Relaxed structures: NiSi

In NiSi, one Si atom in 16 was replaced by Al or Ge. All runs used one cell of 32 atoms, in which the atoms and the lattice relaxed.

Al substituting for Si in NiSi (Pmmn), 1 in 16, relaxed in r2SCAN (VASP):
{"group": "Fmm2", "cell": {"a": 11.699, "b": 13.226, "c": 9.386}, "sites": [["Al", "4a", 0, 0, 0.078], ["Ni", "4a", 0, 0, 0.3327], ["Ni", "4a", 0, 0, 0.8227], ["Ni", "8b", 0.25, 0.25, 0.3306], ["Ni", "8c", 0, 0.2489, 0.3283], ["Ni", "8d", 0.249, 0, 0.3281], ["Ni", "16e", 0.1261, 0.1256, 0.6707], ["Ni", "16e", 0.1281, 0.1278, 0.1729], ["Si", "4a", 0, 0, 0.5784], ["Si", "8b", 0.25, 0.25, 0.0781], ["Si", "8c", 0, 0.2486, 0.0788], ["Si", "8d", 0.2472, 0, 0.0785], ["Si", "16e", 0.1237, 0.1247, 0.9204], ["Si", "16e", 0.1253, 0.1247, 0.4219]]}

Al substituting for Si in NiSi (Pmmn), 1 in 16, relaxed in PBEsol (VASP):
{"group": "Fmm2", "cell": {"a": 11.808, "b": 13.111, "c": 9.392}, "sites": [["Al", "4a", 0, 0, 0.0786], ["Ni", "4a", 0, 0, 0.3327], ["Ni", "4a", 0, 0, 0.8229], ["Ni", "8b", 0.25, 0.25, 0.3303], ["Ni", "8c", 0, 0.249, 0.3281], ["Ni", "8d", 0.2489, 0, 0.3281], ["Ni", "16e", 0.1261, 0.1256, 0.6709], ["Ni", "16e", 0.1282, 0.1278, 0.173], ["Si", "4a", 0, 0, 0.5788], ["Si", "8b", 0.25, 0.25, 0.0783], ["Si", "8c", 0, 0.2486, 0.0791], ["Si", "8d", 0.2476, 0, 0.0789], ["Si", "16e", 0.1239, 0.1247, 0.92], ["Si", "16e", 0.1252, 0.1248, 0.4215]]}

Ge substituting for Si in NiSi (Pmmn), 1 in 16, relaxed in r2SCAN (VASP):
{"group": "Fmm2", "cell": {"a": 11.892, "b": 13.153, "c": 9.349}, "sites": [["Ge", "4a", 0, 0, 0.0803], ["Ni", "4a", 0, 0, 0.3321], ["Ni", "4a", 0, 0, 0.8257], ["Ni", "8b", 0.25, 0.25, 0.3287], ["Ni", "8c", 0, 0.2496, 0.8284], ["Ni", "8d", 0.2498, 0, 0.8287], ["Ni", "16e", 0.1253, 0.1254, 0.6711], ["Ni", "16e", 0.1288, 0.1274, 0.1723], ["Si", "4a", 0, 0, 0.5792], ["Si", "8b", 0.25, 0.25, 0.0776], ["Si", "8c", 0, 0.2495, 0.0785], ["Si", "8d", 0.2486, 0, 0.5783], ["Si", "16e", 0.1248, 0.1254, 0.4215], ["Si", "16e", 0.1264, 0.1259, 0.9207]]}

Ge substituting for Si in NiSi (Pmmn), 1 in 16, relaxed in PBEsol (VASP):
{"group": "Fmm2", "cell": {"a": 11.871, "b": 13.13, "c": 9.37}, "sites": [["Ge", "4a", 0, 0, 0.0806], ["Ni", "4a", 0, 0, 0.332], ["Ni", "4a", 0, 0, 0.8256], ["Ni", "8b", 0.25, 0.25, 0.3287], ["Ni", "8c", 0, 0.2496, 0.8283], ["Ni", "8d", 0.2498, 0, 0.8287], ["Ni", "16e", 0.1253, 0.1254, 0.6711], ["Ni", "16e", 0.1286, 0.1273, 0.1724], ["Si", "4a", 0, 0, 0.5796], ["Si", "8b", 0.25, 0.25, 0.0781], ["Si", "8c", 0, 0.2495, 0.0791], ["Si", "8d", 0.2489, 0, 0.5788], ["Si", "16e", 0.1247, 0.1253, 0.421], ["Si", "16e", 0.1262, 0.1258, 0.9202]]}
